Crystal record: Sc4As3N (Pm-3m)

This crystal was built from GaN (Fm-3m) by replacing 75% of the N by As in an ordered pattern, then replacing Ga by Sc.

Method
The geometry is from r2SCAN (VASP, 520 eV cutoff) under symmetry constraints. Values from PBEsol (Quantum ESPRESSO), the machine-learned potential PET-OMat-S and MS-B86bl (VASP) follow a separate relaxation.

Computing times, on virtual CPUs of a shared AMD EPYC server
Method | k-points | One run
r2SCAN (VASP) | 7×7×7 | not given
PBEsol (Quantum ESPRESSO) | 7×7×7 | 2.8 min on 2 CPUs
LAK (VASP) | 7×7×7 | not given
MS-B86bl (VASP) | 7×7×7 | not given
HSE06 (VASP) | 6×6×6 | not given
PET-OMat-S | n/a | under 1 s on 1 CPU
One run is the wall time to compute the 8-atom cell from scratch, at fixed geometry with those k-points, plus any analysis of its bands, orbitals and charges, which differs between methods. HSE06 (VASP) takes its exact exchange from every second k-point along each axis.

A machine-learned potential finds that this structure, once disturbed, distorts and gains at least 166 meV per atom. MS-B86bl is a meta-GGA “made simple”, meant for molecules on metals.

Structure
data_Sc4As3N
_symmetry_space_group_name_H-M 'Pm-3m'
_symmetry_Int_Tables_number 221
_cell_length_a 5.292
_cell_length_b 5.292
_cell_length_c 5.292
_cell_angle_alpha 90
_cell_angle_beta 90
_cell_angle_gamma 90
loop_
_atom_site_label
_atom_site_fract_x
_atom_site_fract_y
_atom_site_fract_z
As1 0 0 0.5
N1 0.5 0.5 0.5
Sc1 0 0.5 0.5
Sc2 0 0 0

Stability
At 0 K, PET-OMat-S finds it unstable, with imaginary vibration at the zone centre (down to 274i cm⁻¹).

Properties
Property | Method and value
Formation energy (eV/atom) | r2SCAN gives −1.396, PBEsol gives −1.234, PET-OMat-S gives −1.168, MS-B86bl gives −1.186
Volume per atom (Å³) | r2SCAN gives 18.52, PBEsol gives 17.88, PET-OMat-S gives 18.63, MS-B86bl gives 18.76
Bulk modulus (GPa) | PET-OMat-S gives 90

It has no band gap in r2SCAN. It has none in HSE06 either.